Computed properties of TiNbCP (R3m)

This crystal was derived from TiNbCN (R3m; itself made from TiN by substitution) by replacing N by P.

Structure relaxed by PBEsol in the program VASP. Relaxed separately: the machine-learned potential MACE-MPA-0.

Computing times, on virtual CPUs of a shared server
Method | k-points | One run
PBEsol (VASP) | 15×15×15 | 4.2 min on 1 CPU
r2SCAN (VASP) | 15×15×15 | 7.2 min on 2 CPUs
MACE-MPA-0 | n/a | under 1 s on 1 CPU
One run is the wall time to compute the 4-atom cell from scratch, at fixed geometry with those k-points, plus any analysis of its bands, orbitals and charges, which differs between methods.

The density of states is a broadened average over interpolated bands, and can be 20% or more from the value at the Fermi level itself. The formation energy's elemental references include diamond-cubic C and orthorhombic P. The Fermi velocity is from interpolated bands, which at times puts it 10 to 20% too low.

Property | PBEsol | MACE-MPA-0
Formation energy (eV/atom) | −0.891 | −0.837
Volume per atom (Å³) | 12.89 | 13.18
Bulk modulus (GPa) | n/a | 182
Density of states at E_F (states/eV per atom) | 0.37 | n/a
Mean Fermi velocity (10⁵ m/s) | 3.5 | n/a

It has no band gap in PBEsol, and the states at the Fermi level are mainly Ti d and Nb d.

At 0 K, MACE-MPA-0 finds no imaginary vibration in a supercell of 16 atoms.

The crystal is trigonal (R3m). Its primitive cell in extended XYZ format, in Å:
4
Lattice="1.6115 2.7912 0 1.6115 -2.7912 0 -1.6115 -0.9304 -5.7321" pbc="T T T"
C 1.612 -0.93 -1.388
P 0 0 -4.321
Ti 0 0 -0.303
Nb 1.612 0.93 -2.587